Relaxed structures: TaWN2

Shear strain was applied to TaWN2 between [100] and [001]. The strain is the decrease of the right angle between them, in hundredths of a radian. Indices refer to the conventional cell of the ordered crystal (Imm2). On the hexagonal axes of the simpler crystal in which W and Ta aren't told apart, [001] is of the type <10-10> and [100] is of the type <11-20>. Only the atoms relaxed in the strained cells.

TaWN2 (Imm2), +2.25% shear strain between [100] and [001], relaxed in PBE (VASP):
{"group": "Cm", "cell": {"a": 5.771, "b": 5.777, "c": 2.924, "beta": 119.15}, "sites": [["N", "4b", 0.1669, 0.2484, 0.6665], ["Ta", "2a", 0.0007, 0, 0.0022], ["W", "2a", 0.4987, 0, 0.9982]]}

TaWN2 (Imm2), +4.5% shear strain between [100] and [001], relaxed in PBE (VASP):
{"group": "Cm", "cell": {"a": 5.715, "b": 5.777, "c": 2.925, "beta": 118.17}, "sites": [["N", "4b", 0.167, 0.2484, 0.6659], ["Ta", "2a", 0.0007, 0, 0.0039], ["W", "2a", 0.4986, 0, 0.9976]]}

TaWN2 (Imm2), +6.75% shear strain between [100] and [001], relaxed in PBE (VASP):
{"group": "Cm", "cell": {"a": 5.658, "b": 5.777, "c": 2.926, "beta": 117.19}, "sites": [["N", "4b", 0.1671, 0.2484, 0.6655], ["Ta", "2a", 0.0007, 0, 0.0056], ["W", "2a", 0.4984, 0, 0.9968]]}
